Tetragonal TaIr3Al2 from first principles

The starting structure is a calculated one from the Alexandria database (agm003438736).

How was it computed?
Our DFT code relaxed the cell in r2SCAN, with our DFT code's soft PAW datasets, plane waves to 500 eV, Gaussian smearing of 0.1 eV. A copy was also relaxed with PBEsol (our DFT code).

Computing times, on virtual CPUs of a shared AMD EPYC server
Method | k-points | One run
r2SCAN (our DFT code) | 13×13×4 | 28 s on 1 CPU
PBEsol (our DFT code) | 13×13×4 | 27 s on 1 CPU
revTPSS (VASP) | 13×13×4 | not given
HSE06 (our DFT code) | 11×11×3 | 34 s on 4 CPUs
One run is the wall time to compute the 6-atom cell from scratch, at fixed geometry with those k-points, plus any analysis of its bands, orbitals and charges, which differs between methods.

The plasma energy is the unscreened one, from the bands' slopes on the Fermi surface, which was sampled on a fine grid of its own, and not on the k-mesh. It is not the plasmon's energy, which is shifted by transitions between bands. Among metals that have been measured, Drude fits to optical data mostly come within 10% of such values for simple and noble metals. They are up to about 40% lower for transition metals and their compounds, and lower still for strongly correlated ones. The mean over directions is a root mean square. Spin-orbit coupling can matter with Ir and Ta: in tests on metals with 5d elements, it lowered the plasma energy by 5% typically and 17% at most. The resistivity is only the part that phonons cause in a perfect, ordered crystal, by the Boltzmann equation with harmonic phonons and no thermal expansion. In tests, half of 74 compounds measured 1.1 to 2 times r2SCAN's value, or 1.2 to 2.1 times PBEsol's, in part from their defects. A quarter measured more, carbides often several times as much, and a few about a third less than was computed. Spin-orbit coupling is left out, and can matter with Ir or Ta: in tests with Ta, W, Re, Ir and Pt, leaving it out put the resistivity 4 to 36% low. The mean over directions is the inverse of the mean conductivity, and is near a polycrystal's value.

Where are the atoms?
The crystal is tetragonal (P4/mmm). Its primitive cell in POSCAR format:
TaIr3Al2
1.0
2.9138 0 0
0 2.9138 0
0 0 10.0266
Al Ta Ir
2 1 3
Direct
0 0 0.3443
0 0 0.6557
0 0 0
0.5 0.5 0.5
0.5 0.5 0.1905
0.5 0.5 0.8095

What is known of its stability?
At 0 K, r2SCAN finds no imaginary vibration in a supercell of 192 atoms.

What does the calculation predict?
Method | Formation energy (eV/atom) | Volume per atom (Å³) | Resistivity from phonons at 300 K (mean over directions), in μΩ cm | Drude plasma energy (mean over directions), in eV
r2SCAN | −0.959 | 14.19 | 5.7 | 6.16
PBEsol | −0.863 | 14.08 | 5.6 | 6.08

It has no band gap in r2SCAN, and the states at the Fermi level are mainly Ta d and Ir d. It has none in HSE06 either.